Relaxed structures: Lu2Te3

One point defect at a time was put into Lu2Te3: Lu vacancy (site 1 of 2); Lu vacancy (site 2 of 2); H interstitial. The perfect cell has 40 atoms. Its lattice was held, and the atoms relaxed.

Lu2Te3 (Fddd), relaxed in r2SCAN:
{"group": "Fddd", "origin": 2, "cell": {"a": 8.587, "b": 12.1, "c": 25.65}, "sites": [["Lu", "16g", 0.125, 0.125, 0.0423], ["Lu", "16g", 0.125, 0.125, 0.3757], ["Te", "16e", 0.1249, 0.375, 0.875], ["Te", "32h", 0.1223, 0.3741, 0.2076]]}

A neutral Lu vacancy (site 1 of 2) in Lu2Te3 (Fddd), 40-atom cell, relaxed in r2SCAN:
39
Lattice="-8.5874 0 0 0 12.1005 0 0 -6.0502 -12.8249" pbc="T T T"
Lu -6.441 -3.025 -12.793
Lu -2.147 -3.025 -12.82
Lu -6.441 3.025 -12.808
Lu -2.147 3.025 -12.8
Te -4.294 3.004 -10.76
Te 0 3.046 -10.76
Te -4.287 -3.08 -10.684
Te -0.006 -2.97 -10.684
Lu -8.586 0.103 -10.691
Lu -4.295 5.947 -10.691
Lu -2.147 -3.025 -8.534
Te -2.144 -0.008 -8.541
Te -6.514 0.257 -8.485
Te -6.367 5.793 -8.485
Te -2.149 6.058 -8.541
Lu -4.342 0.056 -6.476
Lu -8.539 5.995 -6.476
Te -8.582 -3.036 -6.434
Te -4.299 -3.014 -6.434
Lu -0.007 0.016 -6.397
Lu -4.287 6.034 -6.397
Te -4.228 3.047 -6.338
Te -0.066 3.003 -6.338
Te -6.425 0.01 -4.286
Te -2.197 -0.009 -4.31
Lu -6.441 3.025 -4.272
Te -6.456 6.04 -4.286
Te -2.097 6.059 -4.31
Lu -2.147 9.075 -4.299
Te -4.282 9.086 -2.156
Te -0.012 9.065 -2.156
Lu -4.293 -0.009 -2.13
Te -8.57 3.034 -2.114
Te -4.311 3.016 -2.114
Lu -0.001 6.06 -2.13
Te -6.44 0.007 -0.003
Te -2.143 0.018 -0.02
Te -6.441 6.044 -0.003
Te -2.151 6.032 -0.02

A neutral Lu vacancy (site 1 of 2) in Lu2Te3 (Fddd), 40-atom cell, relaxed in PBEsol:
39
Lattice="-8.4257 0 0 0 11.9049 0 0 -5.9525 -12.6047" pbc="T T T"
Lu -2.106 -2.976 -12.585
Lu -6.319 2.976 -12.574
Lu -2.106 2.976 -12.593
Te -4.236 -3.008 -10.478
Te -8.403 -2.944 -10.478
Lu -8.416 0.092 -10.515
Te -4.197 2.93 -10.532
Te -0.016 3.022 -10.532
Lu -4.222 5.861 -10.515
Lu -2.106 -2.976 -8.383
Te -2.139 0.018 -8.431
Te -2.074 5.934 -8.431
Te -6.372 0.411 -8.347
Te -6.267 5.541 -8.347
Te -8.37 -2.983 -6.325
Te -4.269 -2.969 -6.325
Lu -4.263 0.037 -6.343
Lu -0.013 0.011 -6.311
Lu -8.375 5.916 -6.343
Lu -4.2 5.941 -6.311
Te -4.033 2.993 -6.225
Te -0.18 2.96 -6.225
Te -6.338 -0.014 -4.187
Te -2.131 0.018 -4.207
Lu -6.319 2.976 -4.241
Te -2.082 5.934 -4.207
Te -6.301 5.966 -4.187
Lu -2.106 8.929 -4.235
Lu -4.216 -0.01 -2.076
Te -4.204 2.991 -2.118
Te -0.009 2.962 -2.118
Lu -8.423 5.962 -2.076
Te -8.409 8.946 -2.143
Te -4.229 8.911 -2.143
Te -6.377 0.005 0.001
Te -2.056 0.014 -0.015
Lu -6.319 2.976 -0.002
Te -6.261 5.947 0.001
Te -2.157 5.938 -0.015

A neutral Lu vacancy (site 2 of 2) in Lu2Te3 (Fddd), 40-atom cell, spin-polarized, relaxed in r2SCAN:
39
Lattice="-8.5874 0 0 0 12.1005 0 0 -6.0502 -12.8249" pbc="T T T"
Lu -2.147 -3.025 -12.819
Te -2.163 0.014 -12.822
Lu -2.147 3.025 -12.793
Te -2.13 6.036 -12.822
Te -4.27 -3.044 -10.721
Te -0.024 -3.006 -10.721
Lu -8.564 -0.057 -10.728
Te -8.56 3.004 -10.692
Te -4.321 3.047 -10.692
Lu -4.318 6.107 -10.728
Lu -2.147 -3.025 -8.639
Te -6.46 0.012 -8.53
Te -2.124 0.016 -8.533
Lu -6.441 3.025 -8.515
Te -6.421 6.039 -8.53
Te -2.17 6.034 -8.533
Te -4.283 -3.028 -6.426
Te -0.011 -3.022 -6.426
Lu -4.283 -0.012 -6.437
Lu -0.007 -0.005 -6.392
Te -8.579 3.029 -6.386
Te -4.302 3.022 -6.386
Lu -4.287 6.055 -6.392
Lu -0.011 6.063 -6.437
Te -6.417 0 -4.301
Te -2.171 -0.011 -4.292
Te -6.465 6.05 -4.301
Te -2.123 6.061 -4.292
Lu -2.147 9.075 -4.299
Lu -6.441 3.025 -4.208
Lu -4.314 -0.014 -2.1
Te -4.301 2.973 -2.1
Te -8.58 3.077 -2.1
Lu -8.567 6.065 -2.1
Te -4.254 9.056 -2.121
Te -0.04 9.095 -2.121
Te -6.468 6.081 -0.015
Lu -6.441 9.075 -0.026
Te -6.413 12.07 -0.015

A neutral Lu vacancy (site 2 of 2) in Lu2Te3 (Fddd), 40-atom cell, spin-polarized, relaxed in PBEsol:
39
Lattice="-8.4257 0 0 0 11.9049 0 0 -5.9525 -12.6047" pbc="T T T"
Lu -2.106 -2.976 -12.579
Lu -6.319 2.976 -12.599
Lu -2.106 2.976 -12.599
Lu -8.41 -0.044 -10.556
Lu -4.229 5.997 -10.556
Te -8.395 -2.972 -10.531
Te -4.243 -2.981 -10.531
Te -4.207 2.965 -10.475
Te -0.006 2.988 -10.475
Lu -2.106 -2.976 -8.501
Te -6.312 -0.012 -8.414
Te -2.12 0.043 -8.42
Lu -6.319 2.976 -8.353
Te -2.093 5.909 -8.42
Te -6.327 5.965 -8.414
Te -8.392 -2.973 -6.328
Te -4.247 -2.98 -6.328
Lu -4.206 -0.014 -6.302
Lu -0.011 -0.003 -6.309
Te -4.17 2.972 -6.275
Te -0.043 2.981 -6.275
Lu -4.202 5.956 -6.309
Lu -0.007 5.966 -6.302
Te -6.33 -0.026 -4.198
Te -2.103 0.016 -4.187
Lu -6.319 2.976 -4.151
Te -2.11 5.936 -4.187
Te -6.309 5.979 -4.198
Lu -2.106 8.929 -4.241
Lu -4.237 -0.018 -2.051
Te -4.225 2.95 -2.057
Te -8.414 3.003 -2.057
Lu -8.402 5.971 -2.051
Te -4.206 8.879 -2.114
Te -0.006 8.978 -2.114
Te -6.299 5.962 -0.006
Te -2.178 5.965 -0.004
Te -6.34 11.896 -0.006
Te -2.035 11.893 -0.004

A neutral H interstitial in Lu2Te3 (Fddd), 40-atom cell, relaxed in r2SCAN:
{"group": "C2", "cell": {"a": 25.65, "b": 12.1, "c": 8.587, "beta": 90.0}, "sites": [["H", "2b", 0, 0.8279, 0.5], ["Lu", "4c", 0.0005, 0.2541, 0.2493], ["Lu", "4c", 0.0014, 0.7588, 0.2844], ["Lu", "4c", 0.0821, 0.9981, 0.0018], ["Lu", "4c", 0.0832, 0.4954, 0.4994], ["Lu", "4c", 0.1659, 0.7451, 0.2393], ["Lu", "4c", 0.1673, 0.2466, 0.7521], ["Lu", "4c", 0.2491, 0.9956, 0.5009], ["Lu", "4c", 0.2498, 0.4961, 0.9995], ["Te", "4c", 0, 0.5036, 0.252], ["Te", "4c", 0.0003, 0.0059, 0.7499], ["Te", "4c", 0.0781, 0.7524, 0.0068], ["Te", "4c", 0.0827, 0.2476, 0.5029], ["Te", "4c", 0.0828, 0.2497, 0.9982], ["Te", "4c", 0.0941, 0.7378, 0.51], ["Te", "4c", 0.167, 0.9975, 0.7534], ["Te", "4c", 0.1674, 0.9955, 0.2483], ["Te", "4c", 0.1679, 0.4949, 0.2497], ["Te", "4c", 0.1681, 0.495, 0.7479], ["Te", "4c", 0.2495, 0.2458, 0.0047], ["Te", "4c", 0.25, 0.2459, 0.5052]]}

A neutral H interstitial in Lu2Te3 (Fddd), 40-atom cell, relaxed in PBEsol:
{"group": "C2", "cell": {"a": 25.209, "b": 11.905, "c": 8.426, "beta": 90.0}, "sites": [["H", "2b", 0, 0.831, 0.5], ["Lu", "4c", 0.0005, 0.2538, 0.7506], ["Lu", "4c", 0.002, 0.7571, 0.2812], ["Lu", "4c", 0.0816, 0.9981, 0.0015], ["Lu", "4c", 0.0826, 0.4957, 0.4993], ["Lu", "4c", 0.1661, 0.7452, 0.2389], ["Lu", "4c", 0.1679, 0.2467, 0.7518], ["Lu", "4c", 0.2492, 0.9963, 0.0003], ["Lu", "4c", 0.2497, 0.4959, 0.4992], ["Te", "4c", 0, 0.5035, 0.2452], ["Te", "4c", 0.0003, 0.0053, 0.7438], ["Te", "4c", 0.0788, 0.7497, 0.0018], ["Te", "4c", 0.0839, 0.2454, 0.4993], ["Te", "4c", 0.0841, 0.2515, 0.0018], ["Te", "4c", 0.0945, 0.7403, 0.5137], ["Te", "4c", 0.1659, 0.9954, 0.7494], ["Te", "4c", 0.1662, 0.9976, 0.252], ["Te", "4c", 0.1665, 0.4929, 0.2461], ["Te", "4c", 0.1667, 0.4974, 0.7516], ["Te", "4c", 0.2495, 0.2459, 0.0107], ["Te", "4c", 0.2495, 0.7464, 0.5005]]}
